Relaxed structures: CdHgTe2

In CdHgTe2, one Hg atom in 7 was replaced by Al, Sb or Au. All runs used one cell of 28 atoms, in which the atoms and the lattice relaxed.

Sb substituting for Hg in CdHgTe2 (R3m), 1 in 7, relaxed in PBE (VASP):
{"group": "R3", "cell": {"a": 12.5, "c": 23.222}, "sites": [["Cd", "3a", 0, 0, 0.4287], ["Cd", "9b", 0.0482, 0.2383, 0.0972], ["Cd", "9b", 0.1402, 0.7166, 0.4279], ["Hg", "9b", 0.0465, 0.2322, 0.5951], ["Hg", "9b", 0.1422, 0.7087, 0.9272], ["Sb", "3a", 0, 0, 0.9295], ["Te", "3a", 0, 0, 0.3048], ["Te", "3a", 0, 0, 0.7954], ["Te", "9b", 0.0469, 0.2369, 0.4703], ["Te", "9b", 0.0492, 0.2462, 0.9723], ["Te", "9b", 0.1414, 0.7144, 0.3044], ["Te", "9b", 0.143, 0.7148, 0.8029]]}

Au substituting for Hg in CdHgTe2 (R3m), 1 in 7, relaxed in PBE (VASP):
{"group": "R3", "cell": {"a": 12.352, "c": 22.953}, "sites": [["Au", "3a", 0, 0, 0.9294], ["Cd", "3a", 0, 0, 0.4289], ["Cd", "9b", 0.0476, 0.2379, 0.0946], ["Cd", "9b", 0.1462, 0.713, 0.4289], ["Hg", "9b", 0.0478, 0.2421, 0.5953], ["Hg", "9b", 0.1439, 0.7188, 0.929], ["Te", "3a", 0, 0, 0.3035], ["Te", "3a", 0, 0, 0.8081], ["Te", "9b", 0.045, 0.2274, 0.9693], ["Te", "9b", 0.0481, 0.239, 0.4695], ["Te", "9b", 0.1425, 0.7146, 0.8032], ["Te", "9b", 0.1428, 0.7143, 0.3035]]}
